Trigonal Sc2In2S from first principles

The starting structure is a calculated one from the Alexandria database (agm005846607).

We optimised the atoms and lattice with plane-wave r2SCAN, keeping the symmetry. For comparison we relaxed it with the hybrid HSE06, PBEsol and the machine-learned potential PET-MAD-S 1.6.

Computing times, on virtual CPUs of a shared AMD EPYC server
Method | k-points | One run
r2SCAN | 13×13×13 | 86 s on 1 CPU
PBEsol | 13×13×13 | 50 s on 1 CPU
r2SCAN+SOC | 13×13×13 | 1.9 min on 2 CPUs
HSE06 | 11×11×11 | 30 s on 16 CPUs
PET-MAD-S 1.6 | n/a | under 1 s on 1 CPU
One run is the wall time to compute the 5-atom cell from scratch, at fixed geometry with those k-points, plus any analysis of its bands, orbitals and charges, which differs between methods.

The formation energy's elemental references include the S8 molecule. HSE06 tends to make a metal's bands too wide and its moments too large, so a GGA is often nearer to measurement. The density of states is a broadened average over interpolated bands, and can be 20% or more from the value at the Fermi level itself.

The crystal is trigonal (R-3m). Its primitive cell in POSCAR format:
Sc2In2S
1.0
1.7648 0 -3.0568
3.5297 0 0
-1.7648 -10.4724 -1.0189
S Sc In
1 2 2
Direct
0 0 0
0.2857 0.4286 0.143
0.7143 0.5714 0.857
0.4551 0.0897 0.6346
0.5449 0.9103 0.3654

At 0 K, r2SCAN finds no imaginary vibration at the zone centre.

Property | r2SCAN | HSE06 | PBEsol | PET-MAD-S 1.6
Formation energy (eV/atom) | −1.047 | −0.998 | −0.973 | −1.043
Volume per atom (Å³) | 22.60 | 22.49 | 21.82 | 22.33
Bulk modulus (GPa) | n/a | 69 | 70 | 64
Density of states at E_F (states/eV per atom) | 0.61 | 0.49 | 0.64 | n/a
Shear modulus (GPa) | n/a | 29 | n/a | 24
Debye temperature from elasticity (K) | n/a | 279 | n/a | 255
Highest phonon at Γ (cm⁻¹) | 359 | 365 | 373 | 351

It has no band gap in r2SCAN, and the states at the Fermi level are mainly Sc d and In p. It has none in HSE06 either.